Tetragonal Rh4NiZnIn2 from first principles

The starting structure is a calculated one from the Open Quantum Materials Database.

Structure relaxed by r2SCAN in our DFT code. Relaxed separately: PBEsol (our DFT code) and the machine-learned potential PET-OMat-S.

Computing times, on virtual CPUs of a shared AMD EPYC server
Method | k-points | One run
r2SCAN (our DFT code) | 9×9×6 | 1.9 min on 1 CPU
r2SCAN (VASP) | 9×9×6 | not given
PBEsol (our DFT code) | 9×9×6 | 68 s on 1 CPU
TM (VASP) | 9×9×6 | not given
r2SCAN (our DFT code, second run) | 9×9×6 | 78 s on 2 CPUs
HSE06 (our DFT code) | 9×9×6 | 52 s on 16 CPUs
HISS (our DFT code) | 9×9×6 | 49 s on 16 CPUs
PET-OMat-S | n/a | under 1 s on 1 CPU
PBEsol+DMFT (w2dynamics) | 8×8×6 | not given
One run is the wall time to compute the 8-atom cell from scratch, at fixed geometry with those k-points, plus any analysis of its bands, orbitals and charges, which differs between methods. DMFT's k-points and times are for primitive cells, which can have fewer atoms, and one run covers its bands and all the iterations of its loop.

r2SCAN tends to overstate a metal's moments. The density of states is a broadened average over interpolated bands, and can be 20% or more from the value at the Fermi level itself. Bulk Rh4NiZnIn2 was computed with parallel spins. At its relaxed geometry under PBEsol, the lower of two antiparallel starts ends about 25 meV per magnetic atom higher, and no other order was tried. That test may not hold for r2SCAN, which finds much larger moments. The k-mesh alone can make changes of about 3% in the density of states, so its trend here is hardly resolved.

data_Rh4NiZnIn2
_symmetry_space_group_name_H-M 'P4/mmm'
_symmetry_Int_Tables_number 123
_cell_length_a 4.37
_cell_length_b 4.37
_cell_length_c 6.166
_cell_angle_alpha 90
_cell_angle_beta 90
_cell_angle_gamma 90
loop_
_atom_site_label
_atom_site_fract_x
_atom_site_fract_y
_atom_site_fract_z
Ni1 0 0 0
Zn1 0.5 0.5 0.5
Rh1 0 0.5 0.2471
In1 0 0 0.5
In2 0.5 0.5 0

Formation energy (eV/atom): r2SCAN gives −0.346, PBEsol gives −0.256, PET-OMat-S gives −0.260
Bulk modulus (GPa): PBEsol gives 194, PET-OMat-S gives 169
Density of states within 0.4 eV of E_F (states/eV per atom): r2SCAN gives 0.52, PBEsol gives 0.74
Shear modulus (GPa): PBEsol gives 67, PET-OMat-S gives 59

The hybrid HISS in our DFT code disagrees on the density of states within 0.4 eV of E_F, giving 0.23 states/eV per atom. The hybrid HSE06 in our DFT code disagrees on the density of states within 0.4 eV of E_F, giving 0.27 states/eV per atom.

At 0 K, PBEsol finds no imaginary vibration at the zone centre.